Relaxed structures: InP

Films of InP with (110) faces were cut to different thicknesses. Each has the bulk's composition, and bare surfaces. The in-plane lattice was held at the bulk's, and all atoms relaxed.

The (110) surface of InP (F-43m), 4.2 Å film, relaxed in PBEsol (GPAW):
4
Lattice="5.8695 0 0 0 4.1504 0 0 0 15.0877" pbc="T T F"
P 4.185 0 6.262
In 3.152 2.075 7.232
In 0.217 0 7.856
P 1.251 2.075 8.825

The (110) surface of InP (F-43m), 8.4 Å film, relaxed in PBEsol (GPAW):
8
Lattice="5.8695 0 0 0 4.1504 0 0 0 19.2632" pbc="T T F"
P 4.417 0 6.266
In 3.203 2.075 6.996
In 5.727 0 8.454
P 1.327 2.075 8.663
P 4.262 0 10.6
In 2.792 2.075 10.809
In 0.268 0 12.267
P 1.482 2.075 12.997

The (110) surface of InP (F-43m), 16.7 Å film, relaxed in PBEsol (GPAW):
16
Lattice="5.8695 0 0 0 4.1504 0 0 0 27.6142" pbc="T T F"
P 4.502 0 6.299
In 3.276 2.075 6.991
In 5.783 0 8.513
P 1.382 2.075 8.642
P 4.347 0 10.651
In 2.867 2.075 10.731
In 5.795 0 12.738
P 1.394 2.075 12.793
P 4.329 0 14.821
In 2.86 2.075 14.876
In 5.802 0 16.883
P 1.412 2.075 16.963
P 4.317 0 18.972
In 2.848 2.075 19.101
In 0.342 0 20.623
P 1.568 2.075 21.315
